Computed properties of ScVGe2Si2 (Amm2)

The starting structure is that of ZrSi2 (Cmcm), with Zr replaced by equal parts of Sc and V and half of the Si replaced by Ge in one ordered arrangement.

Method
PBEsol: plane-wave DFT (Quantum ESPRESSO), gave the structure
MACE-MPA-0: machine-learned potential, relaxed for itself

Computing times, on virtual CPUs of a shared server
Method | k-points | One run
PBEsol (Quantum ESPRESSO) | 10×10×10 | 2.3 min on 8 CPUs
MACE-MPA-0 | n/a | under 1 s on 1 CPU
One run is the wall time to compute the 6-atom cell from scratch, at fixed geometry with those k-points, plus any analysis of its bands, orbitals and charges, which differs between methods.

The density of states is a broadened average over interpolated bands, and can be 20% or more from the value at the Fermi level itself.

Structure
The crystal is orthorhombic (Amm2). Its primitive cell in POSCAR format:
ScVGe2Si2
1.0
-3.6371 0 0
0 3.616 0
0 -1.808 -6.9577
Si Sc V Ge
2 1 1 2
Direct
0 0.4468 0.8937
0 0.7417 0.4835
0.5 0.8972 0.7944
0 0.1044 0.2088
0.5 0.5649 0.1299
0.5 0.2449 0.4897

Properties
Method | Formation energy (eV/atom) | Volume per atom (Å³) | Bulk modulus (GPa) | Density of states at E_F (states/eV per atom)
PBEsol | −0.407 | 15.25 | n/a | 0.33
MACE-MPA-0 | −0.276 | 15.66 | 101 | n/a

It has no band gap in PBEsol.

Stability
At 0 K, MACE-MPA-0 finds it unstable, with imaginary vibration in a supercell of 24 atoms (down to 38i cm⁻¹).